Computed properties of CuGeF6 (P3)

This crystal was derived from CuSiF6 (R-3) by replacing Si by Ge, then rearranging the Ge and Cu atoms into a pattern of space group P3.

r2SCAN: meta-GGA DFT (VASP), gave the structure
PBEsol: plane-wave DFT (Quantum ESPRESSO), relaxed for itself
SevenNet-0: machine-learned potential, relaxed for itself

Computing times, on virtual CPUs of a shared AMD EPYC server
Method | k-points | One run
r2SCAN (VASP) | 8×8×3 | not given
PBEsol (Quantum ESPRESSO) | 8×8×3 | 16 min on 16 CPUs
SevenNet-0 | n/a | under 1 s on 1 CPU
PBEsol+DMFT (w2dynamics) | 8×8×2 | not given
One run is the wall time to compute the 24-atom cell from scratch, at fixed geometry with those k-points, plus any analysis of its bands, orbitals and charges, which differs between methods. DMFT's k-points and times are for primitive cells, which can have fewer atoms, and one run covers its bands and all the iterations of its loop.

r2SCAN often misses the gap of magnetic compounds like this one. The spins were started parallel, and another order may lie lower.

data_CuGeF6
_symmetry_space_group_name_H-M 'P3'
_symmetry_Int_Tables_number 143
_cell_length_a 4.949
_cell_length_b 4.949
_cell_length_c 13.365
_cell_angle_alpha 90
_cell_angle_beta 90
_cell_angle_gamma 120
loop_
_atom_site_label
_atom_site_fract_x
_atom_site_fract_y
_atom_site_fract_z
F1 0.2975 0.2906 0.5753
F2 0.2678 0.3327 0.9116
F3 0.0124 0.6468 0.2458
F4 0.0201 0.3132 0.419
F5 0.0068 0.3876 0.7582
F6 0.3292 0.047 0.0644
Ge1 0 0 0.493
Ge2 0.3333 0.6667 0.8244
Cu1 0.6667 0.3333 0.1777
Ge3 0 0 0.0011
Cu2 0.3333 0.6667 0.3287
Cu3 0.6667 0.3333 0.6482

Property | r2SCAN | PBEsol | SevenNet-0
Formation energy (eV/atom) | −2.243 | −2.006 | −1.973
Spin moment per atom (μB) | 0.13 | 0.12 | n/a
Volume per atom (Å³) | 11.81 | 12.16 | 12.79
Bulk modulus (GPa) | n/a | n/a | 28

It has no band gap in r2SCAN. The hybrid HSE06 in the program VASP has no result, as it failed a test of convergence. Dynamical mean-field theory (PBEsol+DMFT in w2dynamics; U = 9.4 eV and J = 0.98 eV on Cu d; a static U of 12 eV on F p) describes the paramagnet at 600 K. Such results depend on U and J, and some true Mott insulators stay metals. The paramagnet is a Fermi liquid. It has a mass enhancement of 1.0 and unscreened d moments of up to 1.0 μB.

At 0 K, SevenNet-0 finds no imaginary vibration at the zone centre. In r2SCAN another ordering, of space group R-3, lies 69 meV/atom lower.